Relaxed structures: NbN

Biaxial strain was applied to NbN in the (10-10) plane. Positive strain is tensile. The atoms and the rest of the lattice relaxed, so that the only stress is the imposed one.

NbN (P63/mmc), -1% biaxial strain in the (10-10) plane, relaxed in PBEsol (Quantum ESPRESSO):
{"group": "Cmcm", "cell": {"a": 2.928, "b": 5.155, "c": 5.451}, "sites": [["N", "4a", 0, 0, 0], ["Nb", "4c", 0, 0.3325, 0.75]]}

NbN (P63/mmc), -2% biaxial strain in the (10-10) plane, relaxed in PBEsol (Quantum ESPRESSO):
{"group": "Cmcm", "cell": {"a": 2.898, "b": 5.191, "c": 5.396}, "sites": [["N", "4a", 0, 0, 0], ["Nb", "4c", 0, 0.3311, 0.75]]}

NbN (P63/mmc), -3% biaxial strain in the (10-10) plane, relaxed in PBEsol (Quantum ESPRESSO):
{"group": "Cmcm", "cell": {"a": 2.868, "b": 5.231, "c": 5.341}, "sites": [["N", "4a", 0, 0, 0], ["Nb", "4c", 0, 0.3293, 0.75]]}

NbN (P63/mmc), -3% biaxial strain in the (10-10) plane, other dimensions held, relaxed in PBEsol (Quantum ESPRESSO):
{"group": "Cmcm", "cell": {"a": 2.868, "b": 5.122, "c": 5.341}, "sites": [["N", "4a", 0, 0, 0], ["Nb", "4c", 0, 0.331, 0.75]]}
